Orthorhombic Zr3MoPd2Si3 from first principles

This crystal was derived from Zr3MoRu2Si3 (Amm2; itself made from ZrRuSi by substitution) by replacing Ru by Pd.

How was it computed?
The geometry is from r2SCAN (500 eV cutoff) under symmetry constraints. Values from the hybrid HSE06, PBEsol and the machine-learned potential PET-OMat-S follow a separate relaxation.

Computing times, on virtual CPUs of a shared Intel Xeon server
Method | k-points | One run
r2SCAN | 10×6×6 | 4.1 min on 1 CPU
PBEsol | 10×6×6 | 2.6 min on 1 CPU
r2SCAN+D3(BJ) | 10×6×6 | 2.8 min on 1 CPU
HSE06 | 10×6×6 | 2.6 min on 8 CPUs
HSEsol | 10×6×6 | 2.6 min on 8 CPUs
PET-OMat-S | n/a | under 1 s on 1 CPU
One run is the wall time to compute the 9-atom cell from scratch, at fixed geometry with those k-points, plus any analysis of its bands, orbitals and charges, which differs between methods.

HSE06 tends to make a metal's bands too wide and its moments too large, so a GGA is often nearer to measurement. The density of states is a broadened average over interpolated bands, and can be 20% or more from the value at the Fermi level itself.

What does the calculation predict?
Property | Method and value
Formation energy (eV/atom) | r2SCAN gives −0.920, HSE06 gives −1.006, PBEsol gives −0.952, PET-OMat-S gives −0.885
Volume per atom (Å³) | r2SCAN gives 16.56, HSE06 gives 16.42, PBEsol gives 16.20, PET-OMat-S gives 16.73
Bulk modulus (GPa) | PBEsol gives 180, PET-OMat-S gives 158
Density of states at E_F (states/eV per atom) | r2SCAN gives 0.46, HSE06 gives 0.35, PBEsol gives 0.50
Shear modulus (GPa) | PBEsol gives 79, PET-OMat-S gives 80
Debye temperature from elasticity (K) | PBEsol gives 425, PET-OMat-S gives 427

It has no band gap in r2SCAN. It has none in HSE06 or HSEsol either.

What is known of its stability?
At 0 K, r2SCAN finds no imaginary vibration in a supercell of 144 atoms.

Where are the atoms?
data_Zr3MoPd2Si3
_symmetry_space_group_name_H-M 'Amm2'
_symmetry_Int_Tables_number 38
_cell_length_a 3.718
_cell_length_b 11.705
_cell_length_c 6.848
_cell_angle_alpha 90
_cell_angle_beta 90
_cell_angle_gamma 90
loop_
_atom_site_label
_atom_site_fract_x
_atom_site_fract_y
_atom_site_fract_z
Si1 0.5 0 0.0104
Si2 0 0.1684 0.4948
Zr1 0.5 0.2976 0.2889
Zr2 0.5 0 0.4193
Mo1 0 0 0.7538
Pd1 0 0.126 0.1245